Relaxed structures: Pd2AsSe

One point defect at a time was put into Pd2AsSe: As vacancy; Se interstitial. The perfect cell has 32 atoms. Its lattice was held, and the atoms relaxed.

A neutral As vacancy in Pd2AsSe (P21/c), 32-atom cell, relaxed in r2SCAN:
31
Lattice="-0.7033 6.3017 5.7796 -0.7033 -6.3017 5.7796 7.2643 0 5.8598" pbc="T T T"
Pd 0.599 -1.888 3.016
Se 2.302 -0.391 4.391
As 0.275 2.584 4.669
As 0.321 -3.735 4.797
Pd 4.602 -1.392 5.476
Pd 0.199 -1.273 5.82
Pd 0.265 4.885 5.804
Pd 1.887 1.389 6.155
Se 4.245 0.494 7.118
Se 2.027 -2.706 7.377
Se 1.969 3.63 7.399
As -0.059 0.506 7.617
Pd 4.259 -1.715 8.361
Pd 4.293 4.531 8.368
Pd -0.143 -1.921 8.648
Pd 5.976 1.867 8.703
Pd 1.538 1.752 9.043
Pd 1.51 -4.42 9.099
As 5.969 -0.481 9.708
Se 3.862 -3.579 9.984
Se 3.821 2.705 10.039
Se 1.644 -0.459 10.345
Pd 3.983 -1.351 11.232
Pd 5.645 -5.017 11.576
Pd 5.631 1.309 11.609
Pd 1.297 1.397 11.965
As 5.545 -2.687 12.659
As 5.576 3.731 12.733
Se 3.492 0.448 12.93
Pd 5.324 1.839 14.512
As 5.226 -0.571 15.66

A neutral As vacancy in Pd2AsSe (P21/c), 32-atom cell, relaxed in PBEsol:
31
Lattice="-0.7284 6.2181 5.6796 -0.7284 -6.2181 5.6796 7.2257 0 5.7222" pbc="T T T"
Pd 0.618 -1.926 2.974
Se 2.288 -0.404 4.306
As 0.266 -3.692 4.746
As 0.243 2.572 4.657
Pd 4.576 -1.336 5.305
Pd 0.213 -1.208 5.727
Pd 0.267 4.917 5.748
Pd 1.859 1.339 6.086
Se 4.184 0.486 6.989
Se 1.995 -2.672 7.243
Se 1.962 3.589 7.26
As -0.121 0.502 7.533
Pd 4.241 -1.75 8.145
Pd 4.267 4.443 8.154
Pd -0.139 -1.931 8.516
Pd 5.914 1.902 8.517
Pd 1.492 1.756 8.925
Pd 1.44 -4.368 8.951
As 5.947 -0.464 9.452
Se 3.778 -3.555 9.806
Se 3.76 2.655 9.845
Se 1.611 -0.47 10.147
Pd 3.95 -1.3 10.966
Pd 5.533 -5.004 11.337
Pd 5.535 1.235 11.356
Pd 1.193 1.333 11.797
As 5.503 -2.649 12.364
As 5.532 3.693 12.419
Se 3.41 0.451 12.683
Pd 5.181 1.889 14.192
As 5.174 -0.548 15.298

A neutral Se interstitial in Pd2AsSe (P21/c), 32-atom cell, relaxed in r2SCAN:
33
Lattice="-0.7033 6.3017 5.7796 -0.7033 -6.3017 5.7796 7.2643 0 5.8598" pbc="T T T"
As 0.607 0.523 1.734
Pd 0.571 -1.775 2.968
Se 2.364 -0.398 4.487
As 0.409 -3.664 4.947
As 0.145 2.542 4.897
Pd 4.619 -1.374 5.549
Pd 0.282 -1.333 5.781
Pd 0.29 4.902 5.807
Pd 1.971 1.318 6.368
Se 4.225 0.396 7.3
Se 2.077 -2.62 7.425
As 0.093 0.326 7.606
Se 2.003 3.736 7.619
Pd 4.336 -1.838 8.458
Pd 4.365 4.528 8.482
Pd -0.275 -1.969 8.69
Pd 6.005 1.884 8.737
Pd 1.196 -4.44 9.062
Pd 1.534 1.822 9.134
Se 4.2 -4.125 9.511
As 5.938 -0.457 9.846
Se 3.821 2.676 10.145
Se 1.639 -0.33 10.339
Se 2.527 -3.201 10.956
Pd 3.989 -1.165 11.206
Pd 5.59 -4.971 11.579
Pd 5.533 1.268 11.793
Pd 1.354 1.43 12.075
As 5.499 -2.608 12.608
As 5.579 3.682 12.738
Se 3.472 0.414 13.049
Pd 5.899 1.88 14.553
As 5.267 -0.571 15.692

A neutral Se interstitial in Pd2AsSe (P21/c), 32-atom cell, relaxed in PBEsol:
33
Lattice="-0.7284 6.2181 5.6796 -0.7284 -6.2181 5.6796 7.2257 0 5.7222" pbc="T T T"
As 0.565 0.519 1.796
Pd 0.557 -1.808 2.95
Se 2.368 -0.425 4.394
As 0.169 2.54 4.837
As 0.327 -3.607 4.888
Pd 4.61 -1.296 5.386
Pd 0.293 -1.264 5.714
Pd 0.305 4.933 5.737
Pd 1.919 1.238 6.274
Se 4.166 0.396 7.175
Se 2.061 -2.619 7.265
As 0.026 0.334 7.535
Se 1.969 3.742 7.482
Pd 4.306 -1.861 8.248
Pd 4.328 4.474 8.262
Pd -0.228 -1.988 8.568
Pd 5.904 1.93 8.563
Pd 1.247 -4.39 8.951
Pd 1.455 1.842 8.985
Se 4.056 -4.146 9.271
As 5.901 -0.438 9.607
Se 3.732 2.668 9.939
Se 1.611 -0.379 10.063
Se 2.529 -3.157 10.897
Pd 3.961 -1.14 10.934
Pd 5.485 -4.972 11.356
Pd 5.476 1.238 11.501
Pd 1.218 1.323 11.85
As 5.455 -2.586 12.336
As 5.526 3.646 12.426
Se 3.389 0.434 12.742
Pd 5.731 1.889 14.251
As 5.227 -0.537 15.315
